Relaxed structures: Cd3Zn2S5

One point defect at a time was put into Cd3Zn2S5: Cd vacancy (site 1 of 2); Cd interstitial. The perfect cell has 30 atoms. Its lattice was held, and the atoms relaxed.

Cd3Zn2S5 (Imm2), relaxed in r2SCAN:
{"group": "Imm2", "cell": {"a": 3.988, "b": 20.039, "c": 5.726}, "sites": [["Cd", "2a", 0, 0, 0.9991], ["Cd", "4d", 0, 0.1988, 0.9974], ["S", "2b", 0, 0.5, 0.7729], ["S", "4d", 0, 0.0994, 0.7228], ["S", "4d", 0, 0.3071, 0.7684], ["Zn", "4d", 0, 0.4029, 0.0004]]}

Cd3Zn2S5 (Imm2), relaxed in PBEsol:
{"group": "Imm2", "cell": {"a": 3.96, "b": 19.883, "c": 5.675}, "sites": [["Cd", "2b", 0, 0.5, 0.9989], ["Cd", "4d", 0, 0.3012, 0.9976], ["S", "2a", 0, 0, 0.772], ["S", "4d", 0, 0.1932, 0.768], ["S", "4d", 0, 0.4006, 0.7233], ["Zn", "4d", 0, 0.0972, 0.0006]]}

Cd3Zn2S5 (Imm2), relaxed in r2SCAN+D3(BJ):
{"group": "Imm2", "cell": {"a": 3.966, "b": 19.937, "c": 5.7}, "sites": [["Cd", "2b", 0, 0.5, 0.0009], ["Cd", "4d", 0, 0.3012, 0.003], ["S", "2a", 0, 0, 0.227], ["S", "4d", 0, 0.1928, 0.2316], ["S", "4d", 0, 0.4006, 0.2772], ["Zn", "4d", 0, 0.0971, 0.9992]]}

A neutral Cd vacancy (site 1 of 2) in Cd3Zn2S5 (Imm2), 30-atom cell, relaxed in r2SCAN:
29
Lattice="-3.9883 0 -5.7257 -7.9767 0 5.7257 -1.9942 10.0197 -2.8629" pbc="T T T"
S -7.985 10.008 -7.017
Zn -8.03 8.041 -5.691
S -5.986 8.001 -4.463
S -9.978 7.903 -4.42
S -5.97 3.877 -4.208
Zn -5.989 1.954 -2.859
Cd -9.974 9.921 -2.93
Cd -5.99 10.01 -2.878
Cd -6.08 6.03 -2.828
S -7.982 1.996 -1.573
S -3.991 2.008 -1.573
S -3.99 6.142 -1.352
S -11.829 6.184 -1.391
S -8.123 6.161 -1.383
S -7.987 10.002 -1.298
Cd -11.937 4.074 -0.064
Cd -11.953 0.004 0.003
Cd -7.93 4.057 -0.01
Zn -11.941 8.029 -0.024
Zn -7.933 8.006 0.003
Cd -4.062 4.005 0.054
S -9.959 8.027 1.29
S -9.968 3.878 1.536
S -9.953 0.003 1.571
S -6.009 3.956 1.609
Zn -5.984 1.996 2.802
Zn -9.956 1.963 2.869
Cd -9.876 6.038 2.89
S -7.968 2.005 4.152

A neutral Cd vacancy (site 1 of 2) in Cd3Zn2S5 (Imm2), 30-atom cell, relaxed in PBEsol:
29
Lattice="-3.9596 0 -5.6746 -7.9192 0 5.6746 -1.9798 9.9416 -2.8373" pbc="T T T"
S -7.928 9.928 -6.957
Zn -7.977 7.978 -5.633
S -9.908 7.818 -4.36
S -5.941 7.932 -4.42
S -5.928 3.856 -4.172
Cd -9.901 9.844 -2.914
Cd -5.948 9.928 -2.854
Zn -5.947 1.943 -2.835
Cd -6.04 5.983 -2.788
S -7.926 1.985 -1.555
S -3.962 1.994 -1.555
S -11.714 6.129 -1.403
S -8.093 6.109 -1.389
S -3.962 6.089 -1.338
S -7.932 9.924 -1.29
Cd -11.853 4.05 -0.063
Cd -11.867 0.001 -0.001
Cd -7.866 4.033 -0.011
Zn -7.869 7.938 0.002
Zn -11.856 7.954 -0.027
Cd -4.038 3.97 0.058
S -9.886 7.959 1.28
S -9.894 3.855 1.518
S -9.88 -0.001 1.551
S -5.968 3.959 1.608
Zn -9.884 1.948 2.842
Zn -5.94 1.989 2.769
Cd -9.802 5.989 2.876
S -7.908 1.992 4.118

A neutral Cd vacancy (site 1 of 2) in Cd3Zn2S5 (Imm2), 30-atom cell, relaxed in r2SCAN+D3(BJ):
29
Lattice="-3.9655 0 -5.6995 -7.931 0 5.6995 -1.9828 9.9683 -2.8498" pbc="T T T"
S -7.943 9.95 -6.978
Zn -7.989 7.992 -5.658
S -9.925 7.83 -4.385
S -5.947 7.953 -4.448
S -5.932 3.855 -4.193
Cd -9.915 9.859 -2.923
Cd -5.956 9.952 -2.868
Zn -5.955 1.944 -2.845
Cd -6.054 5.994 -2.813
S -7.936 1.986 -1.56
S -3.969 2 -1.561
S -8.106 6.132 -1.396
S -11.726 6.158 -1.411
S -3.968 6.108 -1.349
S -7.941 9.955 -1.288
Cd -11.866 4.066 -0.073
Cd -11.887 0.005 0.006
Cd -7.878 4.047 -0.011
Zn -11.868 7.983 -0.03
Zn -7.886 7.961 0.002
Cd -4.048 3.986 0.061
S -9.902 7.986 1.285
S -9.911 3.858 1.528
S -9.895 0.004 1.564
S -5.979 3.971 1.626
Zn -5.948 1.998 2.788
Zn -9.901 1.953 2.859
Cd -9.811 6.006 2.879
S -7.922 1.997 4.135

A neutral Cd interstitial in Cd3Zn2S5 (Imm2), 30-atom cell, relaxed in r2SCAN:
31
Lattice="-3.9883 0 -5.7257 -7.9767 0 5.7257 -1.9942 10.0197 -2.8629" pbc="T T T"
S -7.96 9.972 -7.073
Zn -7.985 8.084 -5.695
Zn -3.999 7.967 -5.563
S -9.967 8.045 -4.432
S -6.027 7.969 -4.39
S -5.96 3.876 -4.263
Zn -5.847 1.935 -3.005
Zn -2.151 1.948 -2.934
Cd -5.99 5.966 -2.856
Cd -9.939 6.053 -2.879
Cd -5.985 9.994 -2.878
Cd -9.935 9.994 -2.834
Cd -2.006 6.17 -2.714
S -7.74 2.027 -1.722
S -4.014 1.973 -1.578
S -11.908 6.191 -1.319
S -7.97 6.165 -1.312
S -4.044 6.164 -1.267
S -7.954 10.016 -1.283
S -12.023 9.828 -1.174
Cd -9.96 1.959 -0.082
Cd -12.017 4.03 -0.115
Cd -7.941 4.032 0.016
Cd -3.998 3.966 -0.029
Zn -7.953 8.075 0.016
S -9.928 7.995 1.287
S -5.964 3.881 1.554
S -10.045 4.075 1.631
Zn -5.938 1.95 2.839
Cd -10.01 9.976 2.795
S -8.167 2.006 3.964

A neutral Cd interstitial in Cd3Zn2S5 (Imm2), 30-atom cell, relaxed in PBEsol:
31
Lattice="-3.9596 0 -5.6746 -7.9192 0 5.6746 -1.9798 9.9416 -2.8373" pbc="T T T"
S -7.906 9.895 -7.012
Zn -7.926 8.021 -5.641
Zn -3.965 7.902 -5.514
S -5.979 7.911 -4.352
S -9.894 7.978 -4.389
S -5.922 3.85 -4.221
Zn -5.806 1.919 -2.973
Zn -2.137 1.936 -2.925
Cd -9.864 5.999 -2.855
Cd -5.942 9.918 -2.853
Cd -5.945 5.924 -2.832
Cd -9.859 9.912 -2.811
Cd -1.988 6.133 -2.68
S -7.699 2.002 -1.694
S -3.981 1.957 -1.561
S -11.815 6.136 -1.308
S -7.911 6.109 -1.304
S -4.016 6.113 -1.257
S -7.895 9.936 -1.276
S -11.933 9.75 -1.187
Cd -9.894 1.954 -0.076
Cd -11.93 3.996 -0.104
Cd -3.969 3.936 -0.03
Cd -7.889 4.002 0.022
Zn -7.892 8.008 0.014
S -9.853 7.933 1.276
S -5.921 3.851 1.535
S -9.971 4.057 1.621
Zn -5.904 1.935 2.816
Cd -9.945 9.901 2.766
S -8.105 1.986 3.93

A neutral Cd interstitial in Cd3Zn2S5 (Imm2), 30-atom cell, relaxed in r2SCAN+D3(BJ):
31
Lattice="-3.9655 0 -5.6995 -7.931 0 5.6995 -1.9828 9.9683 -2.8498" pbc="T T T"
S -7.913 9.917 -7.045
Zn -7.94 8.046 -5.664
Zn -3.976 7.923 -5.528
S -5.995 7.922 -4.367
S -9.91 8.009 -4.41
S -5.925 3.85 -4.251
Zn -5.81 1.92 -2.998
Zn -2.144 1.94 -2.932
Cd -9.877 6.023 -2.873
Cd -5.952 9.94 -2.866
Cd -5.955 5.922 -2.846
Cd -9.88 9.946 -2.816
Cd -1.995 6.15 -2.69
S -7.691 2.018 -1.712
S -3.991 1.958 -1.572
S -7.923 6.133 -1.305
S -4.026 6.133 -1.256
S -11.831 6.165 -1.313
S -7.907 9.966 -1.275
S -11.958 9.771 -1.168
Cd -9.905 1.954 -0.076
Cd -11.947 4.01 -0.125
Cd -3.979 3.942 -0.034
Cd -7.901 4.014 0.024
Zn -7.905 8.034 0.015
S -9.867 7.953 1.28
S -5.93 3.858 1.55
S -9.995 4.066 1.632
Zn -5.898 1.939 2.833
Cd -9.952 9.93 2.774
S -8.121 1.995 3.935
